Computed properties of Y2TiAg6 (P6/mmm)

Y2TiAg6 was derived from Y2ZrCu6 (P6/mmm) by replacing Zr by Ti, then replacing Cu by Ag.

Our DFT code relaxed the cell in PBEsol, with our DFT code's soft PAW datasets, plane waves to 420 eV, Gaussian smearing of 0.1 eV. That geometry also served for the hybrid HSE06 (our DFT code) and mBEEF (VASP). A copy was also relaxed with the machine-learned potential MACE-MPA-0.

Computing times, on virtual CPUs of a shared AMD EPYC server
Method | k-points | One run
PBEsol (our DFT code) | 5×5×10 | 39 s on 1 CPU
r2SCAN (GPAW) | 5×5×10 | not given
mBEEF (VASP) | 5×5×10 | not given
HSE06 (our DFT code) | 5×5×10 | 64 s on 8 CPUs
HISS (our DFT code) | 5×5×10 | 70 s on 8 CPUs
MACE-MPA-0 | n/a | under 1 s on 1 CPU
PBEsol+DMFT (w2dynamics) | 12×6×6 | not given
One run is the wall time to compute the 9-atom cell from scratch, at fixed geometry with those k-points, plus any analysis of its bands, orbitals and charges, which differs between methods. DMFT's k-points and times are for primitive cells, which can have fewer atoms, and one run covers its bands and all the iterations of its loop.

HSE06 tends to make a metal's bands too wide and its moments too large, so a GGA is often nearer to measurement. mBEEF is a meta-GGA that was fitted to molecules, solids and adsorption together. The density of states is a broadened average over interpolated bands, and can be 20% or more from the value at the Fermi level itself.

Property | Method and value
Formation energy (eV/atom) | PBEsol gives −0.100, MACE-MPA-0 gives −0.106
Volume per atom (Å³) | PBEsol gives 19.13, MACE-MPA-0 gives 20.99
Bulk modulus (GPa) | MACE-MPA-0 gives 73
Density of states at E_F (states/eV per atom) | PBEsol gives 0.93, HSE06 gives 0.72, mBEEF gives 0.84
Highest phonon at Γ (cm⁻¹) | PBEsol gives 199, MACE-MPA-0 gives 180

It has no band gap in PBEsol, and the states at the Fermi level are mainly Y d and Ti d. It has none in HSE06 or HISS either. Dynamical mean-field theory (PBEsol+DMFT in w2dynamics; U = 3.7 eV and J = 0.57 eV on Ti d) describes the paramagnet at 600 K. Such results depend on U and J. The paramagnet is a Fermi liquid. It has a mass enhancement of 1.2 and no large unscreened d moment.

At 0 K, PBEsol finds no imaginary vibration at the zone centre, though MACE-MPA-0 finds it unstable, with imaginary vibration in a supercell of 36 atoms (down to 32i cm⁻¹).

data_Y2TiAg6
_symmetry_space_group_name_H-M 'P6/mmm'
_symmetry_Int_Tables_number 191
_cell_length_a 8.154
_cell_length_b 8.154
_cell_length_c 2.989
_cell_angle_alpha 90
_cell_angle_beta 90
_cell_angle_gamma 120
loop_
_atom_site_label
_atom_site_fract_x
_atom_site_fract_y
_atom_site_fract_z
Ag1 0 0.3283 0.5
Y1 0.3333 0.6667 0
Ti1 0 0 0